Relaxed structures: Li9BiSb2

Films of Li9BiSb2 with (001) faces were cut to different thicknesses. Each has the bulk's composition, and bare surfaces. Indices refer to the conventional cell of the ordered crystal (Immm). On the cubic axes of the simpler crystal in which Bi and Sb aren't told apart, (001) is of the type {110}. The in-plane lattice was held at the bulk's, and all atoms relaxed.

The (001) surface of Li9BiSb2 (Immm), 6.9 Å film, relaxed in HSE06 (our DFT code):
12
Lattice="4.6477 0 0 0 6.5531 0 0 0 17.6932" pbc="T T F"
Sb 0 0 6.495
Li 2.324 1.381 6.45
Li 2.324 5.172 6.45
Li 0 3.277 6.912
Li 2.324 0 8.847
Li 0 1.429 8.847
Bi 2.324 3.277 8.847
Li 0 5.124 8.847
Li 0 3.277 10.781
Sb 0 0 11.198
Li 2.324 1.381 11.243
Li 2.324 5.172 11.243

The (001) surface of Li9BiSb2 (Immm), 6.9 Å film, relaxed in PBEsol (VASP):
12
Lattice="4.633 0 0 0 6.5269 0 0 0 17.6932" pbc="T T F"
Li 2.316 1.39 6.45
Li 2.316 5.137 6.45
Sb 0 0 6.503
Li 0 3.263 6.886
Li 2.316 0 8.847
Li 0 1.437 8.847
Bi 2.316 3.263 8.847
Li 0 5.09 8.847
Li 0 3.263 10.807
Sb 0 0 11.19
Li 2.316 1.39 11.244
Li 2.316 5.137 11.244

The (001) surface of Li9BiSb2 (Immm), 6.9 Å film, relaxed in r2SCAN (our DFT code):
12
Lattice="4.6694 0 0 0 6.5852 0 0 0 17.6932" pbc="T T F"
Li 2.335 1.386 6.432
Li 2.335 5.199 6.432
Sb 0 0 6.494
Li 0 3.293 6.906
Li 2.335 0 8.847
Li 0 1.439 8.847
Bi 2.335 3.293 8.847
Li 0 5.146 8.847
Li 0 3.293 10.787
Sb 0 0 11.199
Li 2.335 1.386 11.261
Li 2.335 5.199 11.261

The (001) surface of Li9BiSb2 (Immm), 13.9 Å film, relaxed in HSE06 (our DFT code):
24
Lattice="4.6477 0 0 0 6.5531 0 0 0 24.6373" pbc="T T F"
Li 2.324 1.409 6.354
Li 2.324 5.144 6.354
Sb 0 0 6.582
Li 0 3.277 6.845
Li 2.324 0 8.654
Bi 2.324 3.277 8.678
Li 0 1.546 8.925
Li 0 5.007 8.925
Li 2.324 1.61 11.091
Li 2.324 4.943 11.091
Sb 0 0 11.262
Li 0 3.277 11.275
Li 2.324 0 13.362
Sb 2.324 3.277 13.375
Li 0 1.666 13.547
Li 0 4.887 13.547
Li 2.324 1.73 15.712
Li 2.324 4.823 15.712
Bi 0 0 15.96
Li 0 3.277 15.984
Li 2.324 0 17.793
Sb 2.324 3.277 18.055
Li 0 1.868 18.284
Li 0 4.685 18.284

The (001) surface of Li9BiSb2 (Immm), 13.9 Å film, relaxed in PBEsol (VASP):
24
Lattice="4.633 0 0 0 6.5269 0 0 0 24.6373" pbc="T T F"
Li 2.316 1.417 6.342
Li 2.316 5.11 6.342
Sb 0 0 6.603
Li 0 3.263 6.837
Li 2.316 0 8.649
Bi 2.316 3.263 8.677
Li 0 1.548 8.943
Li 0 4.979 8.943
Li 2.316 1.602 11.082
Li 2.316 4.925 11.082
Sb 0 0 11.27
Li 0 3.263 11.282
Li 2.316 0 13.356
Sb 2.316 3.263 13.367
Li 0 1.661 13.555
Li 0 4.866 13.555
Li 2.316 1.715 15.695
Li 2.316 4.812 15.695
Bi 0 0 15.96
Li 0 3.263 15.989
Li 2.316 0 17.8
Sb 2.316 3.263 18.034
Li 0 1.847 18.296
Li 0 4.68 18.296

The (001) surface of Li9BiSb2 (Immm), 13.9 Å film, relaxed in r2SCAN (our DFT code):
24
Lattice="4.6694 0 0 0 6.5852 0 0 0 24.6373" pbc="T T F"
Li 2.335 1.415 6.334
Li 2.335 5.17 6.334
Sb 0 0 6.57
Li 0 3.293 6.833
Li 2.335 0 8.64
Bi 2.335 3.293 8.669
Li 0 1.553 8.915
Li 0 5.032 8.915
Li 2.335 1.619 11.088
Li 2.335 4.967 11.088
Sb 0 0 11.258
Li 0 3.293 11.274
Li 2.335 0 13.363
Sb 2.335 3.293 13.379
Li 0 1.674 13.549
Li 0 4.911 13.549
Li 2.335 1.739 15.722
Li 2.335 4.846 15.722
Bi 0 0 15.968
Li 0 3.293 15.998
Li 2.335 0 17.804
Sb 2.335 3.293 18.067
Li 0 1.877 18.304
Li 0 4.708 18.304

The (001) surface of Li9BiSb2 (Immm), 20.8 Å film, relaxed in HSE06 (our DFT code):
36
Lattice="4.6477 0 0 0 6.5531 0 0 0 31.5814" pbc="T T F"
Li 2.324 1.403 6.356
Li 2.324 5.15 6.356
Sb 0 0 6.546
Li 0 3.277 6.816
Li 2.324 0 8.685
Bi 2.324 3.277 8.685
Li 0 1.537 8.878
Li 0 5.016 8.878
Li 2.324 1.601 11.118
Li 2.324 4.953 11.118
Sb 0 0 11.197
Li 0 3.277 11.169
Li 2.324 0 13.445
Sb 2.324 3.277 13.434
Li 0 1.652 13.455
Li 0 4.901 13.455
Bi 0 0 15.791
Li 2.324 1.663 15.791
Li 0 3.277 15.791
Li 2.324 4.89 15.791
Li 2.324 0 18.136
Li 0 1.652 18.127
Sb 2.324 3.277 18.147
Li 0 4.901 18.127
Sb 0 0 20.384
Li 0 3.277 20.412
Li 2.324 1.601 20.463
Li 2.324 4.953 20.463
Li 0 1.537 22.703
Li 0 5.016 22.703
Li 2.324 0 22.897
Bi 2.324 3.277 22.897
Li 0 3.277 24.766
Sb 0 0 25.035
Li 2.324 1.403 25.226
Li 2.324 5.15 25.226

The (001) surface of Li9BiSb2 (Immm), 20.8 Å film, relaxed in PBEsol (VASP):
36
Lattice="4.633 0 0 0 6.5269 0 0 0 31.5814" pbc="T T F"
Li 2.316 1.41 6.375
Li 2.316 5.117 6.375
Sb 0 0 6.589
Li 0 3.263 6.829
Li 2.316 0 8.707
Bi 2.316 3.263 8.709
Li 0 1.54 8.914
Li 0 4.987 8.914
Li 2.316 1.595 11.131
Li 2.316 4.932 11.131
Sb 0 0 11.219
Li 0 3.263 11.191
Sb 2.316 3.263 13.443
Li 2.316 0 13.45
Li 0 1.647 13.467
Li 0 4.88 13.467
Bi 0 0 15.791
Li 2.316 1.656 15.791
Li 0 3.263 15.791
Li 2.316 4.871 15.791
Li 2.316 0 18.131
Li 0 1.647 18.114
Sb 2.316 3.263 18.139
Li 0 4.88 18.114
Sb 0 0 20.363
Li 2.316 1.595 20.45
Li 0 3.263 20.39
Li 2.316 4.932 20.45
Li 0 1.54 22.668
Li 0 4.987 22.668
Li 2.316 0 22.874
Bi 2.316 3.263 22.873
Li 0 3.263 24.752
Sb 0 0 24.993
Li 2.316 1.41 25.206
Li 2.316 5.117 25.206

The (001) surface of Li9BiSb2 (Immm), 20.8 Å film, relaxed in r2SCAN (our DFT code):
36
Lattice="4.6694 0 0 0 6.5852 0 0 0 31.5814" pbc="T T F"
Li 2.335 1.408 6.336
Li 2.335 5.177 6.336
Sb 0 0 6.531
Li 0 3.293 6.8
Li 2.335 0 8.671
Bi 2.335 3.293 8.673
Li 0 1.543 8.864
Li 0 5.042 8.864
Li 2.335 1.609 11.11
Li 2.335 4.976 11.11
Sb 0 0 11.188
Li 0 3.293 11.158
Li 2.335 0 13.442
Li 0 1.659 13.45
Sb 2.335 3.293 13.43
Li 0 4.926 13.45
Bi 0 0 15.791
Li 2.335 1.671 15.791
Li 0 3.293 15.791
Li 2.335 4.914 15.791
Li 2.335 0 18.139
Li 0 1.659 18.132
Li 0 4.926 18.132
Sb 2.335 3.293 18.151
Sb 0 0 20.394
Li 0 3.293 20.423
Li 2.335 1.609 20.471
Li 2.335 4.976 20.471
Li 0 1.543 22.718
Li 0 5.042 22.718
Li 2.335 0 22.91
Bi 2.335 3.293 22.909
Li 0 3.293 24.781
Sb 0 0 25.05
Li 2.335 1.408 25.246
Li 2.335 5.177 25.246
